Crystal record: TaFe6Si6 (P6/mmm)

TaFe6Si6 was built from HfFe6Si6 (P6/mmm; itself made from HfFe6Ge6 by substitution) by replacing Hf by Ta.

The geometry is from PBE (GPAW, 550 eV cutoff) under symmetry constraints. Single-point runs followed with r2SCAN (VASP). Values from the machine-learned potential PET-OMat-S follow a separate relaxation.

Computing times, on virtual CPUs of a shared server
Method | k-points | One run
PBE (GPAW) | 7×7×4 | 2.1 min on 8 CPUs
r2SCAN (VASP) | 7×7×4 | not given
PET-OMat-S | n/a | under 1 s on 1 CPU
One run is the wall time to compute the 13-atom cell from scratch, at fixed geometry with those k-points, plus any analysis of its bands, orbitals and charges, which differs between methods.

The density of states is a broadened average over interpolated bands, and can be 20% or more from the value at the Fermi level itself. Bulk TaFe6Si6 was computed with parallel spins. At its relaxed geometry under PBE, one antiparallel start ends about 20 meV per magnetic atom lower, so the moment, gap and stability given are not the ground state's.

Property | PBE | PET-OMat-S | r2SCAN
Formation energy (eV/atom) | −0.399 | −0.407 | n/a
Spin moment per atom (μB) | 0.56 | n/a | 0.99
Volume per atom (Å³) | 12.16 | 12.04 | n/a
Bulk modulus (GPa) | n/a | 183 | n/a
Density of states within 0.4 eV of E_F (states/eV per atom) | 0.85 | n/a | 0.49

It has no band gap in PBE, and the states at the Fermi level are mainly Fe d.

At 0 K, PET-OMat-S finds no imaginary vibration in a supercell of 52 atoms.

data_TaFe6Si6
_symmetry_space_group_name_H-M 'P6/mmm'
_symmetry_Int_Tables_number 191
_cell_length_a 4.854
_cell_length_b 4.854
_cell_length_c 7.747
_cell_angle_alpha 90
_cell_angle_beta 90
_cell_angle_gamma 120
loop_
_atom_site_label
_atom_site_fract_x
_atom_site_fract_y
_atom_site_fract_z
Si1 0 0 0.3426
Si2 0.3333 0.6667 0
Si3 0.3333 0.6667 0.5
Fe1 0 0.5 0.2501
Ta1 0 0 0